Relaxed structures: La3NiCu3

Films of La3NiCu3 were cut with (001) or (100) faces. Each has the bulk's composition, and bare surfaces. Indices refer to the conventional cell of the ordered crystal (C2/m). The in-plane lattice was held at the bulk's, and all atoms relaxed.

La3NiCu3 (C2/m), relaxed in PBEsol:
{"group": "C2/m", "cell": {"a": 10.587, "b": 3.956, "c": 15.406, "beta": 109.65}, "sites": [["Cu", "4i", 0.0544, 0.5, 0.2329], ["Cu", "4i", 0.0986, 0.5, 0.0773], ["Cu", "4i", 0.1133, 0.5, 0.5567], ["La", "4i", 0.0824, 0, 0.403], ["La", "4i", 0.1079, 0, 0.9232], ["La", "4i", 0.2367, 0.5, 0.765], ["Ni", "4i", 0.2376, 0, 0.6297]]}

The (001) surface of La3NiCu3 (C2/m), 14.5 Å film, relaxed in r2SCAN:
14
Lattice="4.0062 0 0 -2.0031 5.3719 0 0 0 25.28" pbc="T T F"
La 0 1.268 6.398
Cu 0 4.43 6.603
Cu 2.003 0.621 8.655
La 2.003 3.717 8.779
Ni 0 4.497 10.763
La 0 1.2 11.224
Cu 2.003 3.538 11.803
Cu 2.003 1.719 13.477
La 0 4.058 14.056
Ni 0 0.76 14.517
La 2.003 1.54 16.501
Cu 2.003 4.637 16.625
Cu 0 0.827 18.676
La 0 3.989 18.882

The (001) surface of La3NiCu3 (C2/m), 14.5 Å film, relaxed in PBEsol:
14
Lattice="3.9565 0 0 -1.9783 5.2932 0 0 0 25.28" pbc="T T F"
La 0 1.294 6.509
Cu 0 4.383 6.68
Cu 1.978 0.65 8.714
La 1.978 3.674 8.826
Ni 0 4.463 10.78
La 0 1.211 11.235
Cu 1.978 3.504 11.826
Cu 1.978 1.676 13.454
La 0 3.97 14.045
Ni 0 0.717 14.5
La 1.978 1.506 16.454
Cu 1.978 4.53 16.566
Cu 0 0.798 18.6
La 0 3.886 18.771

The (100) surface of La3NiCu3 (C2/m), 10.0 Å film, relaxed in r2SCAN:
28
Lattice="4.0062 0 0 0 15.7268 0 0 0 22.7218" pbc="T T F"
La 0 3.076 6.564
Ni 2.003 4.907 6.983
La 2.003 15.432 7.609
Cu 0 5.873 7.775
Cu 0 12.946 7.854
La 2.003 8.089 8.282
Cu 0 10.548 8.538
Cu 0 1.628 9.165
La 2.003 4.317 9.674
Cu 0 14.738 9.679
La 2.003 12.311 9.834
Cu 0 6.73 10.039
La 2.003 0.857 11.227
Ni 2.003 7.373 11.264
Ni 0 2.903 11.458
La 0 9.419 11.495
Cu 2.003 3.546 12.683
La 0 13.692 12.888
La 0 5.959 13.048
Cu 2.003 11.265 13.042
Cu 2.003 8.648 13.557
Cu 2.003 15.455 14.184
La 0 2.187 14.44
Cu 2.003 4.404 14.947
Cu 2.003 13.057 14.868
La 0 10.571 15.113
Ni 0 5.37 15.738
La 2.003 7.2 16.158

The (100) surface of La3NiCu3 (C2/m), 10.0 Å film, relaxed in PBEsol:
28
Lattice="3.9565 0 0 0 15.4062 0 0 0 22.7218" pbc="T T F"
La 0 2.928 6.628
Ni 1.978 4.736 6.981
La 1.978 15.1 7.675
Cu 0 5.712 7.79
Cu 0 12.693 7.892
La 1.978 7.903 8.293
Cu 0 10.301 8.532
Cu 0 1.58 9.224
La 1.978 4.209 9.689
Cu 0 14.431 9.739
La 1.978 12.039 9.876
Cu 0 6.565 10.038
La 1.978 0.817 11.299
Ni 1.978 7.214 11.268
La 0 9.249 11.423
Ni 0 2.853 11.454
Cu 1.978 3.502 12.683
La 0 13.434 12.846
La 0 5.858 13.033
Cu 1.978 11.042 12.983
Cu 1.978 8.486 13.498
Cu 1.978 15.171 14.19
La 0 2.164 14.428
Cu 1.978 12.78 14.83
Cu 1.978 4.355 14.932
La 0 10.372 15.046
Ni 0 5.331 15.741
La 1.978 7.139 16.094
